Relaxed structures: MgSn3O4

Sheets with different numbers of (001) layers were taken from layered MgSn3O4, stacked as in the bulk. Indices refer to the conventional cell of the ordered crystal (I4mm). Each sheet stands free in vacuum, and its atoms and in-plane lattice relaxed.

MgSn3O4 (I4mm), relaxed in rev-vdW-DF2 (VASP):
{"group": "I4mm", "cell": {"a": 3.86, "c": 18.941}, "sites": [["Mg", "2a", 0, 0, 0.9076], ["O", "4b", 0, 0.5, 0.126], ["O", "4b", 0, 0.5, 0.3791], ["Sn", "2a", 0, 0, 0.0689], ["Sn", "2a", 0, 0, 0.3223], ["Sn", "2a", 0, 0, 0.6911]]}

A sheet of MgSn3O4 (I4mm), 1 layer, relaxed in rev-vdW-DF2 (VASP):
8
Lattice="3.8726 0 0 0 3.8726 0 0 0 19.9854" pbc="T T F"
Sn 2.904 2.904 6.458
O 2.904 0.968 7.598
O 0.968 2.904 7.598
Mg 0.968 0.968 8.009
Sn 0.968 0.968 11.158
O 2.904 0.968 12.314
O 0.968 2.904 12.314
Sn 2.904 2.904 13.48

A sheet of MgSn3O4 (I4mm), 2 layers, relaxed in rev-vdW-DF2 (VASP):
16
Lattice="3.8759 0 0 0 3.8759 0 0 0 29.456" pbc="T T F"
Sn 2.907 2.907 6.428
O 2.907 0.969 7.551
O 0.969 2.907 7.551
Mg 0.969 0.969 7.997
Sn 0.969 0.969 11.141
O 2.907 0.969 12.269
O 0.969 2.907 12.269
Sn 2.907 2.907 13.446
Sn 0.969 0.969 15.987
O 2.907 0.969 17.096
O 0.969 2.907 17.096
Mg 2.907 2.907 17.533
Sn 2.907 2.907 20.673
O 2.907 0.969 21.806
O 0.969 2.907 21.806
Sn 0.969 0.969 22.977
